Relaxed structures: HfCo2

In HfCo2, every Co atom was replaced by Ni or Ir. Each began in the structure of HfCo2, and the atoms and the lattice relaxed within its symmetry.

HfIr2 (Fd-3m), held on the lattice of HfCo2, relaxed in PBEsol (Quantum ESPRESSO):
{"group": "Fd-3m", "origin": 2, "cell": {"a": 6.775}, "sites": [["Hf", "8b", 0.125, 0.125, 0.625], ["Ir", "16c", 0, 0, 0]]}
